Relaxed structures: TaTi2SnSe8

One point defect at a time was put into TaTi2SnSe8: Se vacancy (site 3 of 4); Li interstitial. The perfect cell has 24 atoms. Its lattice was held, and the atoms relaxed.

A neutral Se vacancy (site 3 of 4) in TaTi2SnSe8 (P2/m), 24-atom cell, relaxed in PBE+D3(BJ) (VASP):
23
Lattice="0 -7.1175 0 6.4195 -3.5587 0.0221 0.0453 3.5587 11.8142" pbc="T T T"
Ta 0 -3.559 0.057
Ta 6.416 -3.559 0.1
Se 4.387 -7.117 1.628
Se 1.036 -5.339 1.631
Se 4.391 -3.559 1.624
Se 1.036 -1.779 1.631
Se 5.328 -5.329 4.399
Se 2.198 -3.559 4.422
Se 5.328 -1.788 4.399
Ti 0.041 -3.559 5.846
Ti 3.383 -5.139 6.016
Ti 6.132 -3.559 6.018
Ti 3.383 -1.979 6.016
Se 1.141 -5.418 7.225
Se 1.141 -1.7 7.225
Se 4.288 -7.117 7.323
Se 4.298 -3.559 7.691
Se 1.985 -3.559 10.174
Se 2.004 0 10.172
Se 5.503 -5.345 10.258
Se 5.503 -1.773 10.258
Sn 3.255 -5.335 11.752
Sn 3.255 -1.782 11.752

A neutral Li interstitial in TaTi2SnSe8 (P2/m), 24-atom cell, relaxed in PBE+D3(BJ) (VASP):
25
Lattice="0 -7.1175 0 6.4195 -3.5587 0.0221 0.0453 3.5587 11.8142" pbc="T T T"
Sn 3.271 -8.897 0.033
Ta 6.398 -7.122 0.05
Ta 6.398 -3.554 0.05
Sn 3.173 -5.338 0.197
Se 1.024 -1.779 1.587
Se 4.454 -7.136 1.715
Se 0.94 -5.338 1.664
Se 4.454 -3.54 1.715
Se 5.366 -5.338 4.408
Se 2.146 -3.56 4.362
Se 5.367 -1.779 4.39
Se 2.146 0.001 4.362
Ti 3.239 -1.779 5.824
Ti 3.203 -5.338 5.862
Ti 0.045 -3.573 5.858
Ti 0.045 0.014 5.858
Se 4.324 -7.1 7.361
Se 1.109 -5.338 7.388
Se 4.324 -3.577 7.361
Se 1.096 -1.779 7.363
Li 3.24 -1.779 8.844
Se 5.489 -5.338 10.226
Se 2.032 -3.568 10.25
Se 2.032 0.009 10.25
Se 5.423 -1.779 10.292
